Relaxed structures: CuBr

In CuBr, every Cu atom was replaced by Li, Ag or Au. Each began in the structure of CuBr, and the atoms and the lattice relaxed within its symmetry.

LiBr (F-43m), relaxed in PBEsol (GPAW):
{"group": "F-43m", "cell": {"a": 5.839}, "sites": [["Br", "4c", 0.25, 0.25, 0.25], ["Li", "4a", 0, 0, 0]]}

AuBr (F-43m), unstable to distortion according to a learned potential, relaxed in PBEsol (GPAW):
{"group": "F-43m", "cell": {"a": 6.13}, "sites": [["Au", "4a", 0, 0, 0], ["Br", "4c", 0.25, 0.25, 0.25]]}
